Crystal record: Cd2Hg2SeSTe2 (Pm)

Cd2Hg2SeSTe2 was modelled from CdHgSeTe (Pm; itself made from CdTe by substitution) by replacing 50% of the Se by S in an ordered pattern.

We optimised the atoms and lattice with plane-wave r2SCAN in our DFT code, keeping the symmetry. For comparison we relaxed it with the hybrid HSE06 (VASP) and PBEsol (our DFT code).

Computing times, on virtual CPUs of a shared AMD EPYC server
Method | k-points | One run
r2SCAN (our DFT code) | 4×6×3 | 88 s on 1 CPU
r2SCAN (VASP) | 4×6×3 | not given
PBEsol (our DFT code) | 4×6×3 | 46 s on 1 CPU
MS2 (VASP) | 4×6×3 | not given
CAM-B3LYP (VASP) | 3×3×2 | not given
HSE06 (VASP) | 3×4×2 | not given
One run is the wall time to compute the 8-atom cell from scratch, at fixed geometry with those k-points, plus any analysis of its bands, orbitals and charges, which differs between methods. Semilocal runs correct the energies, forces and stresses of HSE06 (VASP) for a coarse k-mesh, and a single run's time leaves them out.

Spin-orbit coupling is left out of the properties listed below, though the crystal holds Hg and Te. The formation energy's elemental references include the S8 molecule. The HSE06 k-mesh is coarse, which can put its gap about 0.1 eV off.

The crystal is monoclinic (Pm). Its primitive cell in extended XYZ format, in Å:
8
Lattice="-0.009 6.2569 0 0 0 -4.4711 -8.9371 0.0096 0" pbc="T T T"
S -8.928 1.556 -2.236
Se -4.473 1.592 -2.236
Cd -6.786 2.972 -2.236
Cd -4.497 0.138 0
Te -6.732 4.682 0
Te -2.247 4.71 0
Hg -8.937 0.154 0
Hg -2.114 3.015 -2.236

Property | Method and value
Band gap (eV) | r2SCAN gives 0.12, HSE06 gives 0.55, PBEsol gives 0.00
Formation energy (eV/atom) | r2SCAN gives −0.417, HSE06 gives −0.436, PBEsol gives −0.303
Volume per atom (Å³) | r2SCAN gives 31.25, HSE06 gives 31.30, PBEsol gives 30.39
Bulk modulus (GPa) | PBEsol gives 47
Harmonic-mean electron mass (m_e) | HSE06 gives 0.055

The r2SCAN gap is so narrow that the bands may be crossed or inverted. CAM-B3LYP typically makes a semiconductor's gap 2.5 eV too wide. The hybrid CAM-B3LYP in the program VASP disagrees on the band gap, giving 2.86 eV.

At 0 K, r2SCAN finds no imaginary vibration at the zone centre. Its r2SCAN energy of mixing from CdHgSeTe and CdHgSTe in the Pm structure is +5 meV/atom.